Crystal record: In3Al5PAs7 (R3m)

The starting structure is that of AlAs (F-43m), with 3/8 of the Al replaced by In and 1/8 of the As replaced by P in one ordered arrangement.

Method
Structure relaxed by r2SCAN in the program VASP. Also run on that structure: the hybrid HSE06 (VASP). Relaxed separately: PBEsol (VASP) and the machine-learned potential MACE-MPA-0.

Computing times, on virtual CPUs of a shared Intel Xeon server
Method | k-points | One run
r2SCAN (VASP) | 9×9×9 | 4.9 min on 16 CPUs
PBEsol (VASP) | 9×9×9 | 3.6 min on 12 CPUs
r2SCAN+rVV10 (VASP) | 9×9×9 | 36 min on 12 CPUs
TASK (VASP) | 9×9×9 | 34 min on 8 CPUs
HSE06 (VASP) | 5×5×5 | 2.1 h on 16 CPUs
MACE-MPA-0 | n/a | under 1 s on 1 CPU
One run is the wall time to compute the 16-atom cell from scratch, at fixed geometry with those k-points, plus any analysis of its bands, orbitals and charges, which differs between methods.

The formation energy's elemental references include orthorhombic P.

Structure
The crystal is trigonal (R3m). Its primitive cell in extended XYZ format, in Å:
16
Lattice="2.0519 3.5541 0 -2.0519 3.5541 0 0 -2.3694 26.9265" pbc="T T T"
Al 0 4.739 26.818
Al 0 2.369 3.138
Al 0 2.369 13.639
Al 0 0 20.335
Al 0 2.369 23.575
P 0 4.739 14.317
As 0 2.369 0.675
As 0 4.739 3.908
As 0 0 7.563
As 0 2.369 11.195
As 0 0 17.895
As 0 2.369 21.113
As 0 4.739 24.357
In 0 4.739 6.551
In 0 0 10.184
In 0 4.739 16.88

Properties
Property | r2SCAN | HSE06 | PBEsol | MACE-MPA-0
Band gap (eV) | 1.13 | 1.41 | 0.59 | n/a
Formation energy (eV/atom) | −0.516 | n/a | −0.327 | −0.367
Volume per atom (Å³) | 24.55 | n/a | 24.48 | 25.12
Bulk modulus (GPa) | n/a | n/a | n/a | 69
Harmonic-mean electron mass (m_e) | 0.104 | n/a | 0.066 | n/a
Harmonic-mean hole mass (m_e) | 0.25 | n/a | 0.18 | n/a

In r2SCAN the gap is direct; the valence edge is mainly As p. TASK in the program VASP disagrees on the band gap, giving 1.84 eV.

Stability
At 0 K, MACE-MPA-0 finds no imaginary vibration in a supercell of 64 atoms.